Relaxed structures: AgBC4N4

In AgBC4N4, one Ag atom in 4 was replaced by Cl, Ca or Y. All runs used one cell of 40 atoms, in which the atoms and the lattice relaxed.

AgBC4N4 (P-43m), relaxed in BEEF-vdW (VASP):
{"group": "P-43m", "cell": {"a": 5.831}, "sites": [["Ag", "1a", 0, 0, 0], ["B", "1b", 0.5, 0.5, 0.5], ["C", "4e", 0.3427, 0.3427, 0.6573], ["N", "4e", 0.2278, 0.2278, 0.7722]]}

Cl substituting for Ag in AgBC4N4 (P-43m), 1 in 4, relaxed in PBEsol (our DFT code):
40
Lattice="5.7894 5.678 5.7205 -5.8015 5.7062 -5.7365 -5.7802 -5.694 5.7273" pbc="T T T"
N -7.113 4.402 -4.355
B -2.803 8.628 -2.755
C -3.958 3.721 -2.12
C -1.966 7.58 -1.93
N -4.59 4.374 -1.402
N -1.347 6.805 -1.334
Ag -5.752 5.633 -0.031
Ag -5.785 -0.003 0.06
Cl 0.099 1.347 0.126
N 1.235 1.734 1.247
N -1.284 4.285 1.223
N -4.423 6.848 1.212
N -6.982 4.444 1.344
N -4.563 1.244 1.379
C -1.944 3.633 1.917
C -3.771 7.493 1.919
C -3.835 1.878 2.018
C 1.999 2.172 1.999
C -1.987 9.362 1.993
C -7.646 3.817 2.057
B -2.845 2.759 2.883
B -2.891 8.408 2.862
C -3.837 -2.091 3.777
C -1.911 1.829 3.76
C -3.644 3.727 3.837
C -1.971 7.518 3.795
C 2.099 3.82 3.922
N 4.307 6.937 4.269
N -4.533 -1.432 4.427
N -1.226 1.176 4.428
N -4.194 4.46 4.549
N -1.276 6.892 4.478
N 1.395 4.462 4.579
Ag -5.849 -0.16 5.626
N -4.597 1.177 6.827
N -1.362 4.386 6.922
C -3.95 1.888 7.472
C -2.094 3.719 7.521
B -3.051 2.805 8.387
C -2.148 1.887 9.308

Ca substituting for Ag in AgBC4N4 (P-43m), 1 in 4, spin-polarized, relaxed in PBEsol (our DFT code):
{"group": "I-43m", "cell": {"a": 11.469}, "sites": [["Ag", "6b", 0, 0, 0.5], ["B", "8c", 0.2453, 0.2453, 0.2453], ["C", "8c", 0.1756, 0.1756, 0.8244], ["C", "24g", 0.1658, 0.1658, 0.3257], ["Ca", "2a", 0, 0, 0], ["N", "8c", 0.1168, 0.1168, 0.8832], ["N", "24g", 0.1087, 0.1087, 0.3864]]}

Ca substituting for Ag in AgBC4N4 (P-43m), 1 in 4, spin-polarized, relaxed in BEEF-vdW (VASP):
{"group": "I-43m", "cell": {"a": 11.706}, "sites": [["Ag", "6b", 0, 0, 0.5], ["B", "8c", 0.2483, 0.2483, 0.2483], ["C", "8c", 0.1737, 0.1737, 0.8263], ["C", "24g", 0.1697, 0.1697, 0.3268], ["Ca", "2a", 0, 0, 0], ["N", "8c", 0.116, 0.116, 0.884], ["N", "24g", 0.1129, 0.1129, 0.385]]}

Y substituting for Ag in AgBC4N4 (P-43m), 1 in 4, spin-polarized, relaxed in PBEsol (our DFT code):
{"group": "I-43m", "cell": {"a": 11.431}, "sites": [["Ag", "6b", 0, 0, 0.5], ["B", "8c", 0.2477, 0.2477, 0.2477], ["C", "8c", 0.1731, 0.1731, 0.8269], ["C", "24g", 0.1675, 0.1675, 0.3276], ["N", "8c", 0.1137, 0.1137, 0.8863], ["N", "24g", 0.1096, 0.1096, 0.3874], ["Y", "2a", 0, 0, 0]]}

Y substituting for Ag in AgBC4N4 (P-43m), 1 in 4, spin-polarized, relaxed in BEEF-vdW (VASP):
{"group": "I-43m", "cell": {"a": 11.668}, "sites": [["Ag", "6b", 0, 0, 0.5], ["B", "8c", 0.2492, 0.2492, 0.7508], ["C", "8c", 0.1712, 0.1712, 0.8288], ["C", "24g", 0.1712, 0.3285, 0.6715], ["N", "8c", 0.1129, 0.1129, 0.8871], ["N", "24g", 0.1138, 0.386, 0.614], ["Y", "2a", 0, 0, 0]]}
